Relaxed structures: BaPtZnGa2

In BaPtZnGa2, every Zn atom was replaced by Cd or Hg. Each began in the structure of BaPtZnGa2, and the atoms and the lattice relaxed within its symmetry.

BaPtZnGa2 (I-4m2), unstable to distortion according to a learned potential, relaxed in r2SCAN (VASP):
{"group": "I-4m2", "cell": {"a": 4.55, "c": 10.558}, "sites": [["Ba", "2a", 0, 0, 0], ["Ga", "4e", 0, 0, 0.3616], ["Pt", "2c", 0, 0.5, 0.25], ["Zn", "2d", 0, 0.5, 0.75]]}

BaPtZnGa2 (I-4m2), unstable to distortion according to a learned potential, relaxed in PBEsol (GPAW):
{"group": "I-4m2", "cell": {"a": 4.488, "c": 10.564}, "sites": [["Ba", "2a", 0, 0, 0], ["Ga", "4e", 0, 0, 0.3658], ["Pt", "2c", 0, 0.5, 0.25], ["Zn", "2d", 0, 0.5, 0.75]]}

BaPtZnGa2 (I-4m2), unstable to distortion according to a learned potential, relaxed in AM05 (VASP):
{"group": "I-4m2", "cell": {"a": 4.502, "c": 10.42}, "sites": [["Ba", "2a", 0, 0, 0], ["Ga", "4e", 0, 0, 0.3654], ["Pt", "2c", 0, 0.5, 0.25], ["Zn", "2d", 0, 0.5, 0.75]]}

BaPtZnGa2 (I-4m2), unstable to distortion according to a learned potential, relaxed in vdW-DF2 (VASP):
{"group": "I-4m2", "cell": {"a": 4.86, "c": 10.642}, "sites": [["Ba", "2a", 0, 0, 0], ["Ga", "4e", 0, 0, 0.3606], ["Pt", "2c", 0, 0.5, 0.25], ["Zn", "2d", 0, 0.5, 0.75]]}

BaPtZnGa2 (I-4m2), unstable to distortion according to a learned potential, relaxed in BLYP (SIESTA):
{"group": "I-4m2", "cell": {"a": 4.698, "c": 10.939}, "sites": [["Ba", "2a", 0, 0, 0], ["Ga", "4e", 0, 0, 0.3606], ["Pt", "2c", 0, 0.5, 0.25], ["Zn", "2d", 0, 0.5, 0.75]]}

BaPtCdGa2 (I-4m2), relaxed in PBEsol (GPAW):
{"group": "I-4m2", "cell": {"a": 4.535, "c": 10.885}, "sites": [["Ba", "2a", 0, 0, 0], ["Cd", "2d", 0, 0.5, 0.75], ["Ga", "4e", 0, 0, 0.3722], ["Pt", "2c", 0, 0.5, 0.25]]}

BaPtCdGa2 (I-4m2), relaxed in vdW-DF2 (VASP) (doubtful: it relaxed to a cell whose proportions differ from the given one's by over 8%):
{"group": "I-4m2", "cell": {"a": 4.983, "c": 10.724}, "sites": [["Ba", "2a", 0, 0, 0], ["Cd", "2d", 0, 0.5, 0.75], ["Ga", "4e", 0, 0, 0.3673], ["Pt", "2c", 0, 0.5, 0.25]]}

BaPtCdGa2 (I-4m2), relaxed in BLYP (SIESTA):
{"group": "I-4m2", "cell": {"a": 4.859, "c": 10.839}, "sites": [["Ba", "2a", 0, 0, 0], ["Cd", "2d", 0, 0.5, 0.75], ["Ga", "4e", 0, 0, 0.3679], ["Pt", "2c", 0, 0.5, 0.25]]}

BaPtHgGa2 (I-4m2), unstable to distortion according to a learned potential, relaxed in PBEsol (GPAW):
{"group": "I-4m2", "cell": {"a": 4.625, "c": 10.581}, "sites": [["Ba", "2a", 0, 0, 0], ["Ga", "4e", 0, 0, 0.3703], ["Hg", "2d", 0, 0.5, 0.75], ["Pt", "2c", 0, 0.5, 0.25]]}

BaPtHgGa2 (I-4m2), unstable to distortion according to a learned potential, relaxed in AM05 (VASP):
{"group": "I-4m2", "cell": {"a": 4.643, "c": 10.458}, "sites": [["Ba", "2a", 0, 0, 0], ["Ga", "4e", 0, 0, 0.3697], ["Hg", "2d", 0, 0.5, 0.75], ["Pt", "2c", 0, 0.5, 0.25]]}

BaPtHgGa2 (I-4m2), unstable to distortion according to a learned potential, relaxed in vdW-DF2 (VASP) (doubtful: it relaxed to a cell whose proportions differ from the given one's by over 8%):
{"group": "I-4m2", "cell": {"a": 5.149, "c": 10.31}, "sites": [["Ba", "2a", 0, 0, 0], ["Ga", "4e", 0, 0, 0.3637], ["Hg", "2d", 0, 0.5, 0.75], ["Pt", "2c", 0, 0.5, 0.25]]}

BaPtHgGa2 (I-4m2), unstable to distortion according to a learned potential, relaxed in BLYP (SIESTA):
{"group": "I-4m2", "cell": {"a": 4.949, "c": 10.495}, "sites": [["Ba", "2a", 0, 0, 0], ["Ga", "4e", 0, 0, 0.3649], ["Hg", "2d", 0, 0.5, 0.75], ["Pt", "2c", 0, 0.5, 0.25]]}

BaPtCdGa2 (I-4m2), held on the lattice of BaPtZnGa2, relaxed in r2SCAN (VASP):
{"group": "I-4m2", "cell": {"a": 4.55, "c": 10.56}, "sites": [["Ba", "2a", 0, 0, 0], ["Cd", "2d", 0, 0.5, 0.75], ["Ga", "4e", 0, 0, 0.3737], ["Pt", "2c", 0, 0.5, 0.25]]}

BaPtCdGa2 (I-4m2), held on the lattice of BaPtZnGa2, relaxed in PBEsol (GPAW):
{"group": "I-4m2", "cell": {"a": 4.486, "c": 10.574}, "sites": [["Ba", "2a", 0, 0, 0], ["Cd", "2d", 0, 0.5, 0.75], ["Ga", "4e", 0, 0, 0.3747], ["Pt", "2c", 0, 0.5, 0.25]]}

BaPtCdGa2 (I-4m2), held on the lattice of BaPtZnGa2, relaxed in vdW-DF2 (VASP):
{"group": "I-4m2", "cell": {"a": 4.86, "c": 10.641}, "sites": [["Ba", "2a", 0, 0, 0], ["Cd", "2d", 0, 0.5, 0.75], ["Ga", "4e", 0, 0, 0.3707], ["Pt", "2c", 0, 0.5, 0.25]]}

BaPtCdGa2 (I-4m2), held on the lattice of BaPtZnGa2, relaxed in BLYP (SIESTA):
{"group": "I-4m2", "cell": {"a": 4.696, "c": 10.945}, "sites": [["Ba", "2a", 0, 0, 0], ["Cd", "2d", 0, 0.5, 0.75], ["Ga", "4e", 0, 0, 0.3728], ["Pt", "2c", 0, 0.5, 0.25]]}
